Relaxed structures: AgCuAl2O4

Films of AgCuAl2O4 with (11-20) faces were cut to different thicknesses. Each has the bulk's composition, and bare surfaces. Indices refer to the conventional cell of the ordered crystal (P-6m2). The in-plane lattice was held at the bulk's, and all atoms relaxed.

The (11-20) surface of AgCuAl2O4 (P-6m2), 4.4 Å film, relaxed in PBE (GPAW):
24
Lattice="11.9102 0 0 0 5.0349 0 0 0 15.9009" pbc="T T F"
Ag 0 1.03 6.391
O 2.139 1.042 6.447
O 9.771 1.042 6.447
O 4.056 3.991 6.464
Cu 5.955 3.972 6.52
O 7.854 3.991 6.464
Al 3.091 2.517 6.669
Al 8.819 2.517 6.669
O 4.096 1.578 7.95
Cu 5.955 1.62 7.95
O 7.814 1.578 7.95
Ag 0 3.498 7.95
O 2.084 3.456 7.95
O 9.826 3.456 7.95
Al 3.095 5.032 7.95
Al 8.816 5.032 7.95
Al 3.091 2.517 9.232
Al 8.819 2.517 9.232
O 4.056 3.991 9.436
Cu 5.955 3.972 9.38
O 7.854 3.991 9.436
Ag 0 1.03 9.51
O 2.139 1.042 9.454
O 9.771 1.042 9.454

The (11-20) surface of AgCuAl2O4 (P-6m2), 5.8 Å film, relaxed in PBE (GPAW):
32
Lattice="11.9102 0 0 0 5.0349 0 0 0 17.3514" pbc="T T F"
Ag 0 1.035 6.344
O 2.157 1.063 6.399
O 9.754 1.063 6.399
O 4.058 3.961 6.415
O 7.852 3.961 6.415
Cu 5.955 3.944 6.486
Al 3.093 2.516 6.816
Al 8.817 2.516 6.816
Al 3.096 5.032 7.654
Al 8.814 5.032 7.654
Ag 0 3.507 7.917
O 4.083 1.559 8.004
O 7.828 1.559 8.004
O 2.08 3.492 7.961
O 9.83 3.492 7.961
Cu 5.955 1.58 8.05
O 4.083 4.076 9.347
Cu 5.955 4.097 9.301
O 7.828 4.076 9.347
Ag 0 0.989 9.434
O 2.08 0.975 9.39
O 9.83 0.975 9.39
Al 3.096 2.515 9.697
Al 8.814 2.515 9.697
Al 3.093 5.033 10.535
Al 8.817 5.033 10.535
O 4.058 1.444 10.936
Cu 5.955 1.427 10.865
O 7.852 1.444 10.936
Ag 0 3.553 11.007
O 2.157 3.581 10.953
O 9.754 3.581 10.953

The (11-20) surface of AgCuAl2O4 (P-6m2), 7.3 Å film, relaxed in PBE (GPAW):
40
Lattice="11.9102 0 0 0 5.0349 0 0 0 18.8018" pbc="T T F"
Ag 0 0.996 6.356
O 2.152 1.035 6.432
O 9.759 1.035 6.432
O 4.057 3.997 6.458
Cu 5.955 3.981 6.521
O 7.853 3.997 6.458
Al 3.1 2.515 6.721
Al 8.81 2.515 6.721
Al 3.092 5.034 7.843
Al 8.818 5.034 7.843
Ag 0 3.437 7.894
O 4.083 1.618 7.98
Cu 5.955 1.648 8.024
O 7.827 1.618 7.98
O 2.096 3.419 7.961
O 9.815 3.419 7.961
Ag 0 0.902 9.401
O 2.129 0.866 9.401
O 9.782 0.866 9.401
Al 3.076 2.521 9.401
Al 8.835 2.521 9.401
O 4.047 4.169 9.401
Cu 5.955 4.156 9.401
O 7.863 4.169 9.401
O 4.083 1.618 10.822
Cu 5.955 1.648 10.778
O 7.827 1.618 10.822
O 2.096 3.419 10.841
O 9.815 3.419 10.841
Ag 0 3.437 10.908
Al 3.092 5.034 10.959
Al 8.818 5.034 10.959
Al 3.1 2.515 12.081
Al 8.81 2.515 12.081
O 4.057 3.997 12.344
Cu 5.955 3.981 12.281
O 7.853 3.997 12.344
Ag 0 0.996 12.446
O 2.152 1.035 12.37
O 9.759 1.035 12.37
